Relaxed structures: TaNbP2

Biaxial strain was applied to TaNbP2 in the (001) plane. Positive strain is tensile. Indices refer to the conventional cell of the ordered crystal (Imm2). On the tetragonal axes of the simpler crystal in which Nb and Ta aren't told apart, (001) is of the type {001}. The atoms and the rest of the lattice relaxed, so that the only stress is the imposed one.

TaNbP2 (Imm2), -1.6% biaxial strain in the (001) plane, relaxed in PBE (VASP):
{"group": "Imm2", "cell": {"a": 3.278, "b": 3.293, "c": 11.618}, "sites": [["Nb", "2b", 0, 0.5, 0.7493], ["P", "2a", 0, 0, 0.0836], ["P", "2b", 0, 0.5, 0.3335], ["Ta", "2a", 0, 0, 0.4989]]}

TaNbP2 (Imm2), -0.8% biaxial strain in the (001) plane, relaxed in PBE (VASP):
{"group": "Imm2", "cell": {"a": 3.305, "b": 3.32, "c": 11.521}, "sites": [["Nb", "2b", 0, 0.5, 0.7497], ["P", "2a", 0, 0, 0.0831], ["P", "2b", 0, 0.5, 0.3332], ["Ta", "2a", 0, 0, 0.4992]]}

TaNbP2 (Imm2), +0.8% biaxial strain in the (001) plane, relaxed in PBE (VASP):
{"group": "Imm2", "cell": {"a": 3.358, "b": 3.373, "c": 11.352}, "sites": [["Nb", "2b", 0, 0.5, 0.7503], ["P", "2a", 0, 0, 0.0823], ["P", "2b", 0, 0.5, 0.3325], ["Ta", "2a", 0, 0, 0.5001]]}

TaNbP2 (Imm2), +1.6% biaxial strain in the (001) plane, relaxed in PBE (VASP):
{"group": "Imm2", "cell": {"a": 3.385, "b": 3.4, "c": 11.259}, "sites": [["Nb", "2b", 0, 0.5, 0.7506], ["P", "2a", 0, 0, 0.0819], ["P", "2b", 0, 0.5, 0.3323], ["Ta", "2a", 0, 0, 0.5004]]}

TaNbP2 (Imm2), +1.6% biaxial strain in the (001) plane, other dimensions held, relaxed in PBE (VASP):
{"group": "Imm2", "cell": {"a": 3.385, "b": 3.4, "c": 11.431}, "sites": [["Nb", "2b", 0, 0.5, 0.7503], ["P", "2a", 0, 0, 0.0823], ["P", "2b", 0, 0.5, 0.3327], ["Ta", "2a", 0, 0, 0.5001]]}
